Monoclinic Ag2CdGeSe2Te2 from first principles

The starting structure is a calculated one from the Open Quantum Materials Database.

Structure relaxed by r2SCAN in our DFT code. Also run on that structure: the hybrid HSE06 (VASP) and r2SCAN+SOC (our DFT code). Relaxed separately: PBEsol (our DFT code).

Computing times, on virtual CPUs of a shared AMD EPYC server
Method | k-points | One run
r2SCAN (our DFT code) | 5×5×4 | 2.2 min on 1 CPU
r2SCAN (VASP) | 5×5×4 | not given
PBEsol (our DFT code) | 5×5×4 | 82 s on 1 CPU
r2SCAN+SOC (our DFT code) | 5×5×4 | 3.3 min on 2 CPUs
M06-SX (VASP) | 3×3×3 | not given
HSE06 (VASP) | 3×3×3 | not given
One run is the wall time to compute the 8-atom cell from scratch, at fixed geometry with those k-points, plus any analysis of its bands, orbitals and charges, which differs between methods.

A review of the runs doubts the band gap from BLYP (VASP), as a threshold in the analysis may have set a very small gap to zero, or decided whether a gap counts as direct.

The crystal is monoclinic, C2 (No. 5), with a = 13.768 Å, b = 6.133 Å, c = 6.107 Å, β = 115.2°. Its sites are Ge 2b (0, 0.027, 1/2); Se 4c (0.1147, 0.238, 0.377); Ag 4c (0.2508, 0.489, 0.719); Cd 2a (0, 0.503, 0); Te 4c (0.3714, 0.277, 0.149). Cd has 2 Se at 2.71 and 2 Te at 2.86 Å; Ag has 2 Se at 2.63 to 2.65 and 2 Te at 2.77 to 2.78 Å; Ge has 2 Se at 2.40 and 2 Te at 2.62 Å.

Property | Method and value
Band gap (eV) | r2SCAN gives 0.26, HSE06 gives 0.73, PBEsol gives 0.06, r2SCAN+SOC gives 0.14
Formation energy (eV/atom) | r2SCAN gives −0.283, PBEsol gives −0.177
Volume per atom (Å³) | r2SCAN gives 29.16, PBEsol gives 28.27
Bulk modulus (GPa) | PBEsol gives 47
Shear modulus (GPa) | PBEsol gives 14
Debye temperature from elasticity (K) | PBEsol gives 170
Highest TO phonon at Γ (cm⁻¹) | r2SCAN gives 253, PBEsol gives 248

The r2SCAN gap is so narrow that the bands may be crossed or inverted. BLYP in the program VASP disagrees on the volume per atom, giving 32.45 Å³. TM in the program VASP has no result, as its relaxation didn't settle in 14 steps.

At 0 K, r2SCAN finds no imaginary vibration at the zone centre.